Relaxed structures: HfPtSi2

One point defect at a time was put into HfPtSi2: Pt-on-Si antisite (next to 4 Hf, 3 Pt and 3 Si); Pt vacancy; Hf-on-Pt antisite. The perfect cell has 32 atoms. Its lattice was held, and the atoms relaxed.

A neutral Pt-on-Si antisite (next to 4 Hf, 3 Pt and 3 Si) in HfPtSi2 (Pmn21), 32-atom cell, relaxed in PBEsol:
32
Lattice="8.1515 0 0 -4.0758 -5.7038 -5.2408 4.0758 5.7038 -5.2408" pbc="T T T"
Si 4.076 -0.912 -8.58
Si 0 -0.727 -8.63
Pt 2.124 0.562 -8.497
Pt 6.027 0.562 -8.497
Hf 4.076 -3.326 -7.257
Hf 8.152 2.351 -7.167
Hf 0 -3.396 -7.117
Si 2.015 -1.559 -7.131
Si 6.137 -1.559 -7.131
Hf 4.076 2.307 -7.138
Pt 0 -0.595 -5.979
Pt 4.076 -0.622 -5.959
Si -2.085 -4.817 -5.933
Si 2.085 -4.817 -5.933
Si 2.051 0.864 -5.937
Si 6.101 0.864 -5.937
Pt 4.076 -4.179 -4.628
Si 8.152 1.557 -4.559
Si 0 -4.156 -4.504
Hf 2.019 -2.31 -4.493
Hf 6.132 -2.31 -4.493
Si 4.076 1.525 -4.505
Hf 6.087 3.371 -4.524
Hf 10.216 3.371 -4.524
Pt 2.033 0.615 -3.352
Pt 6.118 0.615 -3.352
Si 0 -0.84 -3.335
Si 4.076 -0.843 -3.341
Si 2.073 -1.521 -1.886
Si 6.079 -1.521 -1.886
Pt 0 -0.789 -0.826
Pt 4.076 -0.582 -0.676

A neutral Hf-on-Pt antisite in HfPtSi2 (Pmn21), 32-atom cell, relaxed in PBEsol:
32
Lattice="8.1515 0 0 -4.0758 -5.7038 -5.2408 4.0758 5.7038 -5.2408" pbc="T T T"
Pt 6.114 0.588 -8.72
Si -0.022 -0.996 -8.61
Si 4.098 -0.996 -8.61
Hf 2.038 0.667 -8.562
Si 6.114 -1.52 -7.261
Si 10.189 3.178 -7.258
Hf 0.014 -3.387 -7.179
Hf 4.062 -3.387 -7.179
Si 2.038 -1.66 -7.174
Hf 4.451 2.346 -7.102
Hf 7.776 2.346 -7.102
Pt 0.106 -0.496 -6.191
Pt 3.97 -0.496 -6.191
Si 2.038 1.072 -6.001
Si -2.038 -4.562 -5.917
Si 6.114 0.661 -5.773
Hf 6.114 -2.066 -4.649
Hf 10.189 3.405 -4.632
Si 0.083 -3.97 -4.536
Si 3.993 -3.97 -4.536
Hf 2.038 -2.177 -4.502
Si 4.056 1.475 -4.513
Si 8.171 1.475 -4.513
Hf 6.114 3.242 -4.49
Pt 2.038 0.631 -3.412
Pt 6.114 0.598 -3.285
Si -0.069 -0.84 -3.064
Si 4.145 -0.84 -3.064
Si 2.038 -1.315 -1.84
Si 6.114 0.582 -0.814
Pt 0.176 -0.496 -0.513
Pt 3.899 -0.496 -0.513
